Relaxed structures: SrIr2Si2

The outermost plane of Ir on both faces of a (100) film of SrIr2Si2 was replaced by Co, Ni or Ru. The film has 20 atoms in its cell. They relaxed, at the in-plane lattice that an earlier step gave it.

A (100) film of SrIr2Si2, about 8 Å thick (on the ordered crystal's own axes), relaxed in PBEsol:
20
Lattice="4.1478 0 0 0 10.0617 0 0 0 19.2221" pbc="T T F"
Sr 0 7.661 6.338
Si 0 1.269 6.511
Ir 0 3.715 6.459
Si 2.074 4.868 6.52
Ir 2.074 0.167 6.718
Si 0 4.939 8.524
Ir 2.074 6.252 8.497
Sr 2.074 2.555 8.621
Si 2.074 8.775 8.567
Ir 0 10.03 8.612
Ir 2.074 0.031 10.61
Sr 0 7.507 10.601
Si 0 1.287 10.655
Ir 0 3.81 10.725
Si 2.074 5.122 10.698
Ir 0 9.895 12.504
Si 0 5.193 12.702
Si 2.074 8.793 12.711
Ir 2.074 6.346 12.763
Sr 2.074 2.4 12.884

A (100) film of SrIr2Si2, about 8 Å thick (on the ordered crystal's own axes), with Co for the outermost Ir, relaxed in PBEsol:
20
Lattice="4.1478 0 0 0 10.0617 0 0 0 19.5469" pbc="T T F"
Sr 0 7.654 6.518
Si 0 1.292 6.693
Co 0 3.743 6.724
Si 2.074 4.814 6.751
Ir 2.074 0.17 6.882
Si 0 4.931 8.659
Ir 2.074 6.263 8.68
Si 2.074 8.778 8.732
Sr 2.074 2.555 8.775
Ir 0 10.036 8.776
Ir 2.074 0.026 10.771
Si 0 1.284 10.815
Sr 0 7.507 10.772
Ir 0 3.799 10.867
Si 2.074 5.131 10.888
Ir 0 9.892 12.665
Si 0 5.248 12.796
Co 2.074 6.319 12.823
Si 2.074 8.77 12.854
Sr 2.074 2.408 13.029

A (100) film of SrIr2Si2, about 8 Å thick (on the ordered crystal's own axes), with Ni for the outermost Ir, relaxed in PBEsol:
20
Lattice="4.1478 0 0 0 10.0617 0 0 0 19.5469" pbc="T T F"
Sr 0 7.645 6.496
Si 0 1.182 6.646
Ni 0 3.731 6.699
Si 2.074 4.879 6.729
Ir 2.074 0.085 6.889
Sr 2.074 2.538 8.69
Si 0 4.961 8.674
Ir 2.074 6.258 8.698
Si 2.074 8.743 8.773
Ir 0 10.001 8.787
Ir 2.074 0.06 10.76
Si 0 1.319 10.774
Ir 0 3.804 10.849
Si 2.074 5.101 10.873
Sr 0 7.523 10.857
Ir 0 9.977 12.658
Si 0 5.182 12.818
Ni 2.074 6.331 12.848
Si 2.074 8.88 12.901
Sr 2.074 2.416 13.051

A (100) film of SrIr2Si2, about 8 Å thick (on the ordered crystal's own axes), with Ru for the outermost Ir, relaxed in PBEsol:
20
Lattice="4.1478 0 0 0 10.0617 0 0 0 19.5469" pbc="T T F"
Sr 0 7.7 6.5
Ru 0 3.708 6.606
Si 0 1.274 6.673
Si 2.074 4.851 6.743
Ir 2.074 0.195 6.875
Si 0 4.918 8.665
Ir 2.074 6.275 8.669
Si 2.074 8.791 8.713
Sr 2.074 2.561 8.8
Ir 0 10.046 8.784
Sr 0 7.501 10.747
Ir 2.074 0.015 10.763
Si 0 1.271 10.834
Ir 0 3.787 10.878
Si 2.074 5.143 10.882
Ir 0 9.867 12.672
Si 0 5.211 12.804
Ru 2.074 6.354 12.941
Si 2.074 8.788 12.873
Sr 2.074 2.361 13.047
